Crystal record: CaLaZn2As2 (P-3m1)

CaLaZn2As2 was built from CaLaPd2As2 (P-3m1) by replacing Pd by Zn.

We optimised the atoms and lattice with plane-wave r2SCAN in our DFT code, keeping the symmetry. For comparison we relaxed it with PBEsol (our DFT code).

Computing times, on virtual CPUs of a shared AMD EPYC server
Method | k-points | One run
r2SCAN (our DFT code) | 9×9×4 | 26 s on 1 CPU
PBEsol (our DFT code) | 9×9×4 | 18 s on 1 CPU
MGGAC (VASP) | 9×9×4 | not given
r2SCAN+SOC (our DFT code) | 9×9×4 | 49 s on 1 CPU
HSE06 (our DFT code) | 7×7×3 | 44 s on 2 CPUs
One run is the wall time to compute the 6-atom cell from scratch, at fixed geometry with those k-points, plus any analysis of its bands, orbitals and charges, which differs between methods.

The plasma energy is the unscreened one, from the bands' slopes on the Fermi surface, which was sampled on a fine grid of its own, and not on the k-mesh. It is not the plasmon's energy, which is shifted by transitions between bands. Among metals that have been measured, Drude fits to optical data mostly come within 10% of such values for simple and noble metals. They are up to about 40% lower for transition metals and their compounds, and lower still for strongly correlated ones. The mean over directions is a root mean square. The resistivity is only the part that phonons cause in a perfect, ordered crystal, by the Boltzmann equation with harmonic phonons and no thermal expansion. In tests, half of 74 compounds measured 1.1 to 2 times r2SCAN's value, or 1.2 to 2.1 times PBEsol's, in part from their defects. A quarter measured more, carbides often several times as much, and a few about a third less than was computed. With a mean free path under about 3 nm a real metal's resistivity begins to saturate. That is left out, and may be why PBEsol puts titanium's and vanadium's about 25% high. Vanadium's is 60% high in r2SCAN, which makes its coupling too strong. The mean over directions is the inverse of the mean conductivity, and is near a polycrystal's value.

Formation energy (eV/atom): r2SCAN gives −0.888, PBEsol gives −0.753
Volume per atom (Å³): r2SCAN gives 22.46, PBEsol gives 21.64
Resistivity from phonons at 300 K (mean over directions), in μΩ cm: r2SCAN gives 96.9, PBEsol gives 103.6
Drude plasma energy (mean over directions), in eV: r2SCAN gives 3.07, PBEsol gives 3.19

It has no band gap in r2SCAN. It has none in HSE06 either.

At 0 K, r2SCAN finds no imaginary vibration in a supercell of 192 atoms.

The crystal is trigonal (P-3m1). Its primitive cell in extended XYZ format, in Å:
6
Lattice="4.1523 0 0 -2.0762 3.596 0 0 0 9.0255" pbc="T T T"
Ca 0 0 0
As 0 2.397 7.132
As 2.076 1.199 1.893
Zn 0 2.397 2.572
Zn 2.076 1.199 6.454
La 0 0 4.513